Computed properties of Nb2Re2S5Se3 (P3m1)

This crystal was derived from Nb2W2S5Se3 (P3m1; itself made from WS2 by substitution) by replacing W by Re.

We optimised the atoms and lattice with plane-wave PBE+D3(BJ) in VASP, keeping the symmetry.

Computing times, on virtual CPUs of a shared server
Method | k-points | One run
PBE+D3(BJ) (VASP) | 11×11×1 | 4.5 min on 6 CPUs
One run is the wall time to compute the 12-atom cell from scratch, at fixed geometry with those k-points, plus any analysis of its bands, orbitals and charges, which differs between methods.

A machine-learned potential finds that this structure, once disturbed, distorts and gains at least 23 meV per atom. The density of states is a broadened average over interpolated bands, and can be 20% or more from the value at the Fermi level itself. The formation energy's elemental references include the S8 molecule. The spins were started parallel, and another order may lie lower.

Property | PBE+D3(BJ)
Formation energy (eV/atom) | −0.674
Spin moment per atom (μB) | 0.03
Volume per atom (Å³) | 18.69
Density of states within 0.4 eV of E_F (states/eV per atom) | 0.67

It has no band gap in PBE+D3(BJ), and the states at the Fermi level are mainly Re d and Nb d. Local-orbital PBE in the program CP2K has no result, as it failed a test of convergence.

The crystal is trigonal (P3m1). Its primitive cell in fractional coordinates:
a, b, c = 3.303, 3.303, 23.747 Å; α, β, γ = 90°, 90°, 120°
S 0.6667 0.3333 0.6864
S 0.6667 0.3333 0.5634
S 0.3333 0.6667 0.8029
S 0.3333 0.6667 0.4471
S 0.6667 0.3333 0.0615
Se 0.3333 0.6667 0.941
Se 0.6667 0.3333 0.192
Se 0.3333 0.6667 0.309
Nb 0.6667 0.3333 0.8678
Nb 0.6667 0.3333 0.3821
Re 0.3333 0.6667 0.6249
Re 0.3333 0.6667 0.122